Relaxed structures: TaMo2S5Se

In TaMo2S5Se, every Mo atom was replaced by Ti, V, Zr or Re. Each began in the structure of TaMo2S5Se, and the atoms and the lattice relaxed within its symmetry.

TaMo2S5Se (P3m1), relaxed in rVV10 (our DFT code):
{"group": "P3m1", "cell": {"a": 3.292, "c": 18.538}, "sites": [["Mo", "1b", "1/3", "2/3", 0.006], ["Mo", "1c", "2/3", "1/3", 0.6637], ["S", "1a", 0, 0, 0.0885], ["S", "1b", "1/3", "2/3", 0.58], ["S", "1b", "1/3", "2/3", 0.7473], ["S", "1c", "2/3", "1/3", 0.2483], ["S", "1c", "2/3", "1/3", 0.4206], ["Se", "1a", 0, 0, 0.9131], ["Ta", "1a", 0, 0, 0.3345]]}

TaMo2S5Se (P3m1), relaxed in LDA (VASP):
{"group": "P3m1", "cell": {"a": 3.201, "c": 17.851}, "sites": [["Mo", "1b", "1/3", "2/3", 0.0068], ["Mo", "1c", "2/3", "1/3", 0.6628], ["S", "1a", 0, 0, 0.0912], ["S", "1b", "1/3", "2/3", 0.5772], ["S", "1b", "1/3", "2/3", 0.7483], ["S", "1c", "2/3", "1/3", 0.246], ["S", "1c", "2/3", "1/3", 0.4231], ["Se", "1a", 0, 0, 0.912], ["Ta", "1a", 0, 0, 0.3346]]}

TaMo2S5Se (P3m1), relaxed in BEEF-vdW (VASP):
{"group": "P3m1", "cell": {"a": 3.27, "c": 19.878}, "sites": [["Mo", "1b", "1/3", "2/3", 0.0059], ["Mo", "1c", "2/3", "1/3", 0.6635], ["S", "1a", 0, 0, 0.0826], ["S", "1b", "1/3", "2/3", 0.5859], ["S", "1b", "1/3", "2/3", 0.741], ["S", "1c", "2/3", "1/3", 0.2545], ["S", "1c", "2/3", "1/3", 0.4144], ["Se", "1a", 0, 0, 0.9199], ["Ta", "1a", 0, 0, 0.3344]]}

TaTi2S5Se (P3m1), relaxed in rVV10 (our DFT code):
{"group": "P3m1", "cell": {"a": 3.391, "c": 18.255}, "sites": [["S", "1a", 0, 0, 0.0856], ["S", "1b", "1/3", "2/3", 0.582], ["S", "1b", "1/3", "2/3", 0.747], ["S", "1c", "2/3", "1/3", 0.2482], ["S", "1c", "2/3", "1/3", 0.4199], ["Se", "1a", 0, 0, 0.9128], ["Ta", "1a", 0, 0, 0.3343], ["Ti", "1b", "1/3", "2/3", 0.0073], ["Ti", "1c", "2/3", "1/3", 0.6648]]}

TaTi2S5Se (P3m1), relaxed in LDA (VASP):
{"group": "P3m1", "cell": {"a": 3.292, "c": 17.426}, "sites": [["S", "1a", 0, 0, 0.0872], ["S", "1b", "1/3", "2/3", 0.5803], ["S", "1b", "1/3", "2/3", 0.7506], ["S", "1c", "2/3", "1/3", 0.2453], ["S", "1c", "2/3", "1/3", 0.4231], ["Se", "1a", 0, 0, 0.909], ["Ta", "1a", 0, 0, 0.3345], ["Ti", "1b", "1/3", "2/3", 0.006], ["Ti", "1c", "2/3", "1/3", 0.6659]]}

TaTi2S5Se (P3m1), relaxed in BEEF-vdW (VASP) (doubtful: it relaxed to a cell whose proportions differ from the given one's by over 8%):
{"group": "P3m1", "cell": {"a": 3.377, "c": 19.667}, "sites": [["S", "1a", 0, 0, 0.08], ["S", "1b", "1/3", "2/3", 0.5884], ["S", "1b", "1/3", "2/3", 0.7409], ["S", "1c", "2/3", "1/3", 0.2544], ["S", "1c", "2/3", "1/3", 0.4126], ["Se", "1a", 0, 0, 0.9201], ["Ta", "1a", 0, 0, 0.3336], ["Ti", "1b", "1/3", "2/3", 0.0073], ["Ti", "1c", "2/3", "1/3", 0.6648]]}

TaTi2S5Se (P3m1), relaxed in r2SCAN+D3(BJ) (our DFT code):
{"group": "P3m1", "cell": {"a": 3.347, "c": 18.246}, "sites": [["S", "1a", 0, 0, 0.0849], ["S", "1b", "1/3", "2/3", 0.583], ["S", "1b", "1/3", "2/3", 0.7463], ["S", "1c", "2/3", "1/3", 0.2493], ["S", "1c", "2/3", "1/3", 0.4185], ["Se", "1a", 0, 0, 0.9144], ["Ta", "1a", 0, 0, 0.3341], ["Ti", "1b", "1/3", "2/3", 0.0067], ["Ti", "1c", "2/3", "1/3", 0.6649]]}

TaTi2S5Se (P3m1), relaxed in HSE06+D3(BJ) (our DFT code):
{"group": "P3m1", "cell": {"a": 3.302, "c": 17.571}, "sites": [["S", "1a", 0, 0, 0.0874], ["S", "1b", "1/3", "2/3", 0.5806], ["S", "1b", "1/3", "2/3", 0.749], ["S", "1c", "2/3", "1/3", 0.246], ["S", "1c", "2/3", "1/3", 0.4218], ["Se", "1a", 0, 0, 0.9115], ["Ta", "1a", 0, 0, 0.3341], ["Ti", "1b", "1/3", "2/3", 0.0065], ["Ti", "1c", "2/3", "1/3", 0.6651]]}

TaV2S5Se (P3m1), spin-polarized, relaxed in rVV10 (our DFT code):
{"group": "P3m1", "cell": {"a": 3.297, "c": 18.2}, "sites": [["S", "1a", 0, 0, 0.0838], ["S", "1b", "1/3", "2/3", 0.5843], ["S", "1b", "1/3", "2/3", 0.7461], ["S", "1c", "2/3", "1/3", 0.2463], ["S", "1c", "2/3", "1/3", 0.4217], ["Se", "1a", 0, 0, 0.914], ["Ta", "1a", 0, 0, 0.3343], ["V", "1b", "1/3", "2/3", 0.0062], ["V", "1c", "2/3", "1/3", 0.6654]]}

TaV2S5Se (P3m1), spin-polarized, relaxed in LDA (VASP) (doubtful):
{"group": "P3m1", "cell": {"a": 3.195, "c": 17.23}, "sites": [["S", "1a", 0, 0, 0.0842], ["S", "1b", "1/3", "2/3", 0.5834], ["S", "1b", "1/3", "2/3", 0.7495], ["S", "1c", "2/3", "1/3", 0.2428], ["S", "1c", "2/3", "1/3", 0.4269], ["Se", "1a", 0, 0, 0.9092], ["Ta", "1a", 0, 0, 0.3352], ["V", "1b", "1/3", "2/3", 0.0039], ["V", "1c", "2/3", "1/3", 0.667]]}

TaV2S5Se (P3m1), spin-polarized, relaxed in BEEF-vdW (VASP) (doubtful: it relaxed to a cell whose proportions differ from the given one's by over 8%):
{"group": "P3m1", "cell": {"a": 3.281, "c": 19.56}, "sites": [["S", "1a", 0, 0, 0.0787], ["S", "1b", "1/3", "2/3", 0.5897], ["S", "1b", "1/3", "2/3", 0.7399], ["S", "1c", "2/3", "1/3", 0.2527], ["S", "1c", "2/3", "1/3", 0.4149], ["Se", "1a", 0, 0, 0.9211], ["Ta", "1a", 0, 0, 0.3339], ["V", "1b", "1/3", "2/3", 0.0063], ["V", "1c", "2/3", "1/3", 0.6648]]}

TaV2S5Se (P3m1), spin-polarized, relaxed in r2SCAN+D3(BJ) (our DFT code) (doubtful):
{"group": "P3m1", "cell": {"a": 3.256, "c": 18.186}, "sites": [["S", "1a", 0, 0, 0.0832], ["S", "1b", "1/3", "2/3", 0.585], ["S", "1b", "1/3", "2/3", 0.7453], ["S", "1c", "2/3", "1/3", 0.2473], ["S", "1c", "2/3", "1/3", 0.4206], ["Se", "1a", 0, 0, 0.9156], ["Ta", "1a", 0, 0, 0.3341], ["V", "1b", "1/3", "2/3", 0.0057], ["V", "1c", "2/3", "1/3", 0.6652]]}

TaV2S5Se (P3m1), spin-polarized, relaxed in HSE06+D3(BJ) (our DFT code) (doubtful):
{"group": "P3m1", "cell": {"a": 3.208, "c": 17.499}, "sites": [["S", "1a", 0, 0, 0.0853], ["S", "1b", "1/3", "2/3", 0.583], ["S", "1b", "1/3", "2/3", 0.7481], ["S", "1c", "2/3", "1/3", 0.2439], ["S", "1c", "2/3", "1/3", 0.4244], ["Se", "1a", 0, 0, 0.9122], ["Ta", "1a", 0, 0, 0.3343], ["V", "1b", "1/3", "2/3", 0.005], ["V", "1c", "2/3", "1/3", 0.6657]]}

TaZr2S5Se (P3m1), relaxed in LDA (VASP):
{"group": "P3m1", "cell": {"a": 3.437, "c": 17.843}, "sites": [["S", "1a", 0, 0, 0.0945], ["S", "1b", "1/3", "2/3", 0.5742], ["S", "1b", "1/3", "2/3", 0.7515], ["S", "1c", "2/3", "1/3", 0.2494], ["S", "1c", "2/3", "1/3", 0.4177], ["Se", "1a", 0, 0, 0.909], ["Ta", "1a", 0, 0, 0.3339], ["Zr", "1b", "1/3", "2/3", 0.0087], ["Zr", "1c", "2/3", "1/3", 0.6631]]}

TaZr2S5Se (P3m1), relaxed in BEEF-vdW (VASP):
{"group": "P3m1", "cell": {"a": 3.519, "c": 19.91}, "sites": [["S", "1a", 0, 0, 0.0858], ["S", "1b", "1/3", "2/3", 0.5829], ["S", "1b", "1/3", "2/3", 0.7425], ["S", "1c", "2/3", "1/3", 0.2576], ["S", "1c", "2/3", "1/3", 0.4099], ["Se", "1a", 0, 0, 0.9185], ["Ta", "1a", 0, 0, 0.3338], ["Zr", "1b", "1/3", "2/3", 0.0083], ["Zr", "1c", "2/3", "1/3", 0.6627]]}

TaZr2S5Se (P3m1), relaxed in r2SCAN+D3(BJ) (our DFT code):
{"group": "P3m1", "cell": {"a": 3.493, "c": 18.59}, "sites": [["S", "1a", 0, 0, 0.0911], ["S", "1b", "1/3", "2/3", 0.5775], ["S", "1b", "1/3", "2/3", 0.7475], ["S", "1c", "2/3", "1/3", 0.253], ["S", "1c", "2/3", "1/3", 0.4146], ["Se", "1a", 0, 0, 0.9133], ["Ta", "1a", 0, 0, 0.334], ["Zr", "1b", "1/3", "2/3", 0.0083], ["Zr", "1c", "2/3", "1/3", 0.6627]]}

TaZr2S5Se (P3m1), relaxed in HSE06+D3(BJ) (our DFT code):
{"group": "P3m1", "cell": {"a": 3.448, "c": 17.899}, "sites": [["S", "1a", 0, 0, 0.094], ["S", "1b", "1/3", "2/3", 0.5745], ["S", "1b", "1/3", "2/3", 0.7506], ["S", "1c", "2/3", "1/3", 0.2501], ["S", "1c", "2/3", "1/3", 0.4178], ["Se", "1a", 0, 0, 0.9099], ["Ta", "1a", 0, 0, 0.3342], ["Zr", "1b", "1/3", "2/3", 0.0082], ["Zr", "1c", "2/3", "1/3", 0.6628]]}

TaRe2S5Se (P3m1), spin-polarized, unstable to distortion according to a learned potential, relaxed in LDA (VASP) (doubtful):
{"group": "P3m1", "cell": {"a": 3.211, "c": 17.41}, "sites": [["Re", "1b", "1/3", "2/3", 0.0101], ["Re", "1c", "2/3", "1/3", 0.6621], ["S", "1a", 0, 0, 0.0943], ["S", "1b", "1/3", "2/3", 0.5764], ["S", "1b", "1/3", "2/3", 0.7484], ["S", "1c", "2/3", "1/3", 0.2431], ["S", "1c", "2/3", "1/3", 0.4242], ["Se", "1a", 0, 0, 0.9097], ["Ta", "1a", 0, 0, 0.3337]]}

TaRe2S5Se (P3m1), spin-polarized, unstable to distortion according to a learned potential, relaxed in BEEF-vdW (VASP):
{"group": "P3m1", "cell": {"a": 3.326, "c": 18.848}, "sites": [["Re", "1b", "1/3", "2/3", 0.0088], ["Re", "1c", "2/3", "1/3", 0.6624], ["S", "1a", 0, 0, 0.0851], ["S", "1b", "1/3", "2/3", 0.5852], ["S", "1b", "1/3", "2/3", 0.7394], ["S", "1c", "2/3", "1/3", 0.2504], ["S", "1c", "2/3", "1/3", 0.4168], ["Se", "1a", 0, 0, 0.9201], ["Ta", "1a", 0, 0, 0.3336]]}

TaZr2S5Se (P3m1), held on the lattice of TaMo2S5Se, relaxed in rVV10 (our DFT code):
{"group": "P3m1", "cell": {"a": 3.292, "c": 18.54}, "sites": [["S", "1a", 0, 0, 0.0978], ["S", "1b", "1/3", "2/3", 0.5719], ["S", "1b", "1/3", "2/3", 0.7516], ["S", "1c", "2/3", "1/3", 0.2479], ["S", "1c", "2/3", "1/3", 0.4196], ["Se", "1a", 0, 0, 0.9069], ["Ta", "1a", 0, 0, 0.3341], ["Zr", "1b", "1/3", "2/3", 0.0103], ["Zr", "1c", "2/3", "1/3", 0.6619]]}

TaZr2S5Se (P3m1), held on the lattice of TaMo2S5Se, relaxed in LDA (VASP):
{"group": "P3m1", "cell": {"a": 3.201, "c": 17.851}, "sites": [["S", "1a", 0, 0, 0.1013], ["S", "1b", "1/3", "2/3", 0.5688], ["S", "1b", "1/3", "2/3", 0.7544], ["S", "1c", "2/3", "1/3", 0.2454], ["S", "1c", "2/3", "1/3", 0.422], ["Se", "1a", 0, 0, 0.9029], ["Ta", "1a", 0, 0, 0.3342], ["Zr", "1b", "1/3", "2/3", 0.0109], ["Zr", "1c", "2/3", "1/3", 0.662]]}

TaZr2S5Se (P3m1), held on the lattice of TaMo2S5Se, relaxed in BEEF-vdW (VASP):
{"group": "P3m1", "cell": {"a": 3.27, "c": 19.884}, "sites": [["S", "1a", 0, 0, 0.0912], ["S", "1b", "1/3", "2/3", 0.579], ["S", "1b", "1/3", "2/3", 0.7462], ["S", "1c", "2/3", "1/3", 0.2535], ["S", "1c", "2/3", "1/3", 0.4132], ["Se", "1a", 0, 0, 0.9133], ["Ta", "1a", 0, 0, 0.3334], ["Zr", "1b", "1/3", "2/3", 0.0097], ["Zr", "1c", "2/3", "1/3", 0.6626]]}

TaZr2S5Se (P3m1), held on the lattice of TaMo2S5Se, relaxed in r2SCAN+D3(BJ) (our DFT code):
{"group": "P3m1", "cell": {"a": 3.245, "c": 18.437}, "sites": [["S", "1a", 0, 0, 0.0965], ["S", "1b", "1/3", "2/3", 0.573], ["S", "1b", "1/3", "2/3", 0.7519], ["S", "1c", "2/3", "1/3", 0.2482], ["S", "1c", "2/3", "1/3", 0.4185], ["Se", "1a", 0, 0, 0.9086], ["Ta", "1a", 0, 0, 0.3336], ["Zr", "1b", "1/3", "2/3", 0.0091], ["Zr", "1c", "2/3", "1/3", 0.6626]]}

TaZr2S5Se (P3m1), held on the lattice of TaMo2S5Se, relaxed in HSE06+D3(BJ) (our DFT code):
{"group": "P3m1", "cell": {"a": 3.191, "c": 17.719}, "sites": [["S", "1a", 0, 0, 0.0997], ["S", "1b", "1/3", "2/3", 0.5698], ["S", "1b", "1/3", "2/3", 0.7557], ["S", "1c", "2/3", "1/3", 0.2445], ["S", "1c", "2/3", "1/3", 0.4219], ["Se", "1a", 0, 0, 0.9047], ["Ta", "1a", 0, 0, 0.3335], ["Zr", "1b", "1/3", "2/3", 0.009], ["Zr", "1c", "2/3", "1/3", 0.6631]]}
